Relaxed structures: Sn3GeSi2

In Sn3GeSi2, one Sn atom in 18 (site 5 of 6) was replaced by P or In. All runs used one cell of 36 atoms, in which the atoms and the lattice relaxed.

Sn3GeSi2 (P3m1), relaxed in r2SCAN (VASP):
{"group": "P3m1", "cell": {"a": 4.272, "c": 21.03}, "sites": [["Ge", "1a", 0, 0, 0.3723], ["Ge", "1c", "2/3", "1/3", 0.5424], ["Si", "1a", 0, 0, 0.2584], ["Si", "1a", 0, 0, 0.8764], ["Si", "1b", "1/3", "2/3", 0.5744], ["Si", "1c", "2/3", "1/3", 0.0413], ["Sn", "1a", 0, 0, 0.7537], ["Sn", "1b", "1/3", "2/3", 0.0824], ["Sn", "1b", "1/3", "2/3", 0.2176], ["Sn", "1b", "1/3", "2/3", 0.6975], ["Sn", "1c", "2/3", "1/3", 0.4159], ["Sn", "1c", "2/3", "1/3", 0.9175]]}

Sn3GeSi2 (P3m1), relaxed in PBEsol (GPAW):
{"group": "P3m1", "cell": {"a": 4.261, "c": 20.956}, "sites": [["Ge", "1a", 0, 0, 0.3726], ["Ge", "1b", "1/3", "2/3", 0.5416], ["Si", "1a", 0, 0, 0.2581], ["Si", "1a", 0, 0, 0.8769], ["Si", "1b", "1/3", "2/3", 0.0421], ["Si", "1c", "2/3", "1/3", 0.5735], ["Sn", "1a", 0, 0, 0.7541], ["Sn", "1b", "1/3", "2/3", 0.4151], ["Sn", "1b", "1/3", "2/3", 0.9182], ["Sn", "1c", "2/3", "1/3", 0.0831], ["Sn", "1c", "2/3", "1/3", 0.2179], ["Sn", "1c", "2/3", "1/3", 0.6968]]}

Sn3GeSi2 (P3m1), relaxed in LDA (VASP):
{"group": "P3m1", "cell": {"a": 4.248, "c": 20.893}, "sites": [["Ge", "1a", 0, 0, 0.3727], ["Ge", "1b", "1/3", "2/3", 0.5416], ["Si", "1a", 0, 0, 0.2584], ["Si", "1a", 0, 0, 0.8768], ["Si", "1b", "1/3", "2/3", 0.0422], ["Si", "1c", "2/3", "1/3", 0.5732], ["Sn", "1a", 0, 0, 0.7538], ["Sn", "1b", "1/3", "2/3", 0.4151], ["Sn", "1b", "1/3", "2/3", 0.9182], ["Sn", "1c", "2/3", "1/3", 0.0833], ["Sn", "1c", "2/3", "1/3", 0.218], ["Sn", "1c", "2/3", "1/3", 0.6967]]}

Sn3GeSi2 (P3m1), relaxed in SG4 (VASP):
{"group": "P3m1", "cell": {"a": 4.249, "c": 20.927}, "sites": [["Ge", "1a", 0, 0, 0.6277], ["Ge", "1b", "1/3", "2/3", 0.4582], ["Si", "1a", 0, 0, 0.1229], ["Si", "1a", 0, 0, 0.7416], ["Si", "1b", "1/3", "2/3", 0.9579], ["Si", "1c", "2/3", "1/3", 0.4271], ["Sn", "1a", 0, 0, 0.2455], ["Sn", "1b", "1/3", "2/3", 0.0816], ["Sn", "1b", "1/3", "2/3", 0.5848], ["Sn", "1c", "2/3", "1/3", 0.3039], ["Sn", "1c", "2/3", "1/3", 0.7817], ["Sn", "1c", "2/3", "1/3", 0.9168]]}

P substituting for Sn (site 5 of 6) in Sn3GeSi2 (P3m1), 1 in 18, relaxed in r2SCAN (VASP):
{"group": "P31m", "cell": {"a": 7.381, "c": 20.893}, "sites": [["Ge", "3c", 0, 0.3358, 0.4584], ["Ge", "3c", 0, 0.6719, 0.6299], ["P", "1a", 0, 0, 0.779], ["Si", "1a", 0, 0, 0.4276], ["Si", "2b", "1/3", "2/3", 0.426], ["Si", "3c", 0, 0.3314, 0.9561], ["Si", "3c", 0, 0.6655, 0.1225], ["Si", "3c", 0, 0.6892, 0.7442], ["Sn", "1a", 0, 0, 0.303], ["Sn", "1a", 0, 0, 0.9103], ["Sn", "2b", "1/3", "2/3", 0.3022], ["Sn", "2b", "1/3", "2/3", 0.7829], ["Sn", "2b", "1/3", "2/3", 0.9174], ["Sn", "3c", 0, 0.3304, 0.0812], ["Sn", "3c", 0, 0.3362, 0.586], ["Sn", "3c", 0, 0.6669, 0.2461]]}

P substituting for Sn (site 5 of 6) in Sn3GeSi2 (P3m1), 1 in 18, relaxed in PBEsol (GPAW):
{"group": "P31m", "cell": {"a": 7.343, "c": 20.855}, "sites": [["Ge", "3c", 0, 0.3348, 0.4589], ["Ge", "3c", 0, 0.6726, 0.6303], ["P", "1a", 0, 0, 0.7797], ["Si", "1a", 0, 0, 0.4286], ["Si", "2b", "1/3", "2/3", 0.4276], ["Si", "3c", 0, 0.3311, 0.9552], ["Si", "3c", 0, 0.665, 0.1217], ["Si", "3c", 0, 0.6899, 0.7451], ["Sn", "1a", 0, 0, 0.3042], ["Sn", "1a", 0, 0, 0.909], ["Sn", "2b", "1/3", "2/3", 0.3038], ["Sn", "2b", "1/3", "2/3", 0.7824], ["Sn", "2b", "1/3", "2/3", 0.9164], ["Sn", "3c", 0, 0.3299, 0.0799], ["Sn", "3c", 0, 0.337, 0.5863], ["Sn", "3c", 0, 0.6666, 0.2452]]}

P substituting for Sn (site 5 of 6) in Sn3GeSi2 (P3m1), 1 in 18, relaxed in SG4 (VASP):
{"group": "P31m", "cell": {"a": 7.319, "c": 20.816}, "sites": [["Ge", "3c", 0, 0.335, 0.4589], ["Ge", "3c", 0, 0.6729, 0.6307], ["P", "1a", 0, 0, 0.7792], ["Si", "1a", 0, 0, 0.4295], ["Si", "2b", "1/3", "2/3", 0.4282], ["Si", "3c", 0, 0.3307, 0.955], ["Si", "3c", 0, 0.6648, 0.1215], ["Si", "3c", 0, 0.6911, 0.7449], ["Sn", "1a", 0, 0, 0.3051], ["Sn", "1a", 0, 0, 0.9084], ["Sn", "2b", "1/3", "2/3", 0.3045], ["Sn", "2b", "1/3", "2/3", 0.7819], ["Sn", "2b", "1/3", "2/3", 0.9162], ["Sn", "3c", 0, 0.3296, 0.0796], ["Sn", "3c", 0, 0.3374, 0.5865], ["Sn", "3c", 0, 0.6668, 0.2448]]}

In substituting for Sn (site 5 of 6) in Sn3GeSi2 (P3m1), 1 in 18, relaxed in r2SCAN (VASP):
{"group": "P31m", "cell": {"a": 7.391, "c": 21.063}, "sites": [["Ge", "3c", 0, 0.3328, 0.458], ["Ge", "3c", 0, 0.6645, 0.629], ["In", "1a", 0, 0, 0.7817], ["Si", "1a", 0, 0, 0.426], ["Si", "2b", "1/3", "2/3", 0.4264], ["Si", "3c", 0, 0.3315, 0.9581], ["Si", "3c", 0, 0.667, 0.123], ["Si", "3c", 0, 0.6673, 0.7426], ["Sn", "1a", 0, 0, 0.3029], ["Sn", "1a", 0, 0, 0.9156], ["Sn", "2b", "1/3", "2/3", 0.3031], ["Sn", "2b", "1/3", "2/3", 0.7815], ["Sn", "2b", "1/3", "2/3", 0.9173], ["Sn", "3c", 0, 0.3318, 0.5845], ["Sn", "3c", 0, 0.3339, 0.0817], ["Sn", "3c", 0, 0.6667, 0.2455]]}

In substituting for Sn (site 5 of 6) in Sn3GeSi2 (P3m1), 1 in 18, relaxed in PBEsol (GPAW):
{"group": "P31m", "cell": {"a": 7.363, "c": 20.984}, "sites": [["Ge", "3c", 0, 0.3328, 0.4578], ["Ge", "3c", 0, 0.6645, 0.629], ["In", "1a", 0, 0, 0.7821], ["Si", "1a", 0, 0, 0.426], ["Si", "2b", "1/3", "2/3", 0.4264], ["Si", "3c", 0, 0.3314, 0.9579], ["Si", "3c", 0, 0.667, 0.1229], ["Si", "3c", 0, 0.668, 0.7432], ["Sn", "1a", 0, 0, 0.3028], ["Sn", "1a", 0, 0, 0.9153], ["Sn", "2b", "1/3", "2/3", 0.303], ["Sn", "2b", "1/3", "2/3", 0.7818], ["Sn", "2b", "1/3", "2/3", 0.9172], ["Sn", "3c", 0, 0.3317, 0.5843], ["Sn", "3c", 0, 0.3339, 0.0816], ["Sn", "3c", 0, 0.6667, 0.2454]]}

In substituting for Sn (site 5 of 6) in Sn3GeSi2 (P3m1), 1 in 18, relaxed in LDA (VASP):
{"group": "P31m", "cell": {"a": 7.337, "c": 20.916}, "sites": [["Ge", "3c", 0, 0.3329, 0.458], ["Ge", "3c", 0, 0.6646, 0.6291], ["In", "1a", 0, 0, 0.7819], ["Si", "1a", 0, 0, 0.4264], ["Si", "2b", "1/3", "2/3", 0.4268], ["Si", "3c", 0, 0.3314, 0.9577], ["Si", "3c", 0, 0.6669, 0.123], ["Si", "3c", 0, 0.6692, 0.743], ["Sn", "1a", 0, 0, 0.303], ["Sn", "1a", 0, 0, 0.9147], ["Sn", "2b", "1/3", "2/3", 0.3032], ["Sn", "2b", "1/3", "2/3", 0.7817], ["Sn", "2b", "1/3", "2/3", 0.9168], ["Sn", "3c", 0, 0.3318, 0.5844], ["Sn", "3c", 0, 0.3338, 0.0815], ["Sn", "3c", 0, 0.6667, 0.2457]]}

In substituting for Sn (site 5 of 6) in Sn3GeSi2 (P3m1), 1 in 18, relaxed in SG4 (VASP):
{"group": "P31m", "cell": {"a": 7.342, "c": 20.958}, "sites": [["Ge", "3c", 0, 0.3328, 0.4577], ["Ge", "3c", 0, 0.6643, 0.6293], ["In", "1a", 0, 0, 0.7817], ["Si", "1a", 0, 0, 0.4265], ["Si", "2b", "1/3", "2/3", 0.427], ["Si", "3c", 0, 0.3315, 0.9579], ["Si", "3c", 0, 0.667, 0.1227], ["Si", "3c", 0, 0.6676, 0.7429], ["Sn", "1a", 0, 0, 0.3035], ["Sn", "1a", 0, 0, 0.9153], ["Sn", "2b", "1/3", "2/3", 0.3037], ["Sn", "2b", "1/3", "2/3", 0.7816], ["Sn", "2b", "1/3", "2/3", 0.9172], ["Sn", "3c", 0, 0.3316, 0.5843], ["Sn", "3c", 0, 0.3339, 0.0815], ["Sn", "3c", 0, 0.6667, 0.2451]]}
